Relaxed structures: YFeGe2

One point defect at a time was put into YFeGe2: Ge-on-Fe antisite; Y vacancy. The perfect cell has 32 atoms. Its lattice was held, and the atoms relaxed.

YFeGe2 (R-3m), spin-polarized, not the ground state, relaxed in r2SCAN:
{"group": "R-3m", "cell": {"a": 4.037, "c": 15.574}, "sites": [["Fe", "3b", 0, 0, 0.5], ["Ge", "6c", 0, 0, 0.2193], ["Y", "3a", 0, 0, 0]]}

YFeGe2 (R-3m), spin-polarized, not the ground state, relaxed in r2SCAN+rVV10:
{"group": "R-3m", "cell": {"a": 4.027, "c": 15.464}, "sites": [["Fe", "3b", 0, 0, 0.5], ["Ge", "6c", 0, 0, 0.2192], ["Y", "3a", 0, 0, 0]]}

A neutral Ge-on-Fe antisite in YFeGe2 (R-3m), 32-atom cell, spin-polarized, not the ground state, relaxed in PBEsol (doubtful):
{"group": "R-3m", "cell": {"a": 7.994, "c": 29.567}, "sites": [["Fe", "3a", 0, 0, 0], ["Fe", "9d", 0, 0.5, 0.5], ["Fe", "9e", 0, 0.5, 0], ["Ge", "3b", 0, 0, 0.5], ["Ge", "6c", 0, 0, 0.1402], ["Ge", "6c", 0, 0, 0.3596], ["Ge", "18h", 0.0023, 0.5011, 0.6425], ["Ge", "18h", 0.0248, 0.5124, 0.8603], ["Y", "6c", 0, 0, 0.2555], ["Y", "18h", 0.0014, 0.5007, 0.2493]]}

A neutral Ge-on-Fe antisite in YFeGe2 (R-3m), 32-atom cell, spin-polarized, not the ground state, relaxed in r2SCAN+rVV10:
{"group": "R-3m", "cell": {"a": 8.054, "c": 30.929}, "sites": [["Fe", "3a", 0, 0, 0], ["Fe", "9d", 0, 0.5, 0.5], ["Fe", "9e", 0, 0.5, 0], ["Ge", "3b", 0, 0, 0.5], ["Ge", "6c", 0, 0, 0.1404], ["Ge", "6c", 0, 0, 0.3622], ["Ge", "18h", 0.0068, 0.5034, 0.6406], ["Ge", "18h", 0.027, 0.5135, 0.8601], ["Y", "6c", 0, 0, 0.2567], ["Y", "18h", 0.0006, 0.5003, 0.7535]]}

A neutral Y vacancy in YFeGe2 (R-3m), 32-atom cell, spin-polarized, not the ground state, relaxed in r2SCAN:
{"group": "R-3m", "cell": {"a": 8.074, "c": 31.147}, "sites": [["Fe", "6c", 0, 0, 0.2511], ["Fe", "18h", 0.0016, 0.5008, 0.2499], ["Ge", "6c", 0, 0, 0.1085], ["Ge", "6c", 0, 0, 0.3902], ["Ge", "18h", 0.0024, 0.5012, 0.8901], ["Ge", "18h", 0.0178, 0.5089, 0.6128], ["Y", "3b", 0, 0, 0.5], ["Y", "9d", 0, 0.5, 0.5], ["Y", "9e", 0, 0.5, 0]]}

A neutral Y vacancy in YFeGe2 (R-3m), 32-atom cell, spin-polarized, not the ground state, relaxed in PBEsol (doubtful):
{"group": "R-3m", "cell": {"a": 7.994, "c": 29.567}, "sites": [["Fe", "6c", 0, 0, 0.2544], ["Fe", "18h", 0.0013, 0.5006, 0.2489], ["Ge", "6c", 0, 0, 0.1085], ["Ge", "6c", 0, 0, 0.3918], ["Ge", "18h", 0.0057, 0.5028, 0.8932], ["Ge", "18h", 0.0297, 0.5149, 0.613], ["Y", "3b", 0, 0, 0.5], ["Y", "9d", 0, 0.5, 0.5], ["Y", "9e", 0, 0.5, 0]]}

A neutral Y vacancy in YFeGe2 (R-3m), 32-atom cell, spin-polarized, not the ground state, relaxed in r2SCAN+rVV10:
{"group": "R-3m", "cell": {"a": 8.054, "c": 30.929}, "sites": [["Fe", "6c", 0, 0, 0.2517], ["Fe", "18h", 0.0014, 0.5007, 0.2499], ["Ge", "6c", 0, 0, 0.1085], ["Ge", "6c", 0, 0, 0.3904], ["Ge", "18h", 0.0026, 0.5013, 0.8902], ["Ge", "18h", 0.0199, 0.5099, 0.6133], ["Y", "3b", 0, 0, 0.5], ["Y", "9d", 0, 0.5, 0.5], ["Y", "9e", 0, 0.5, 0]]}
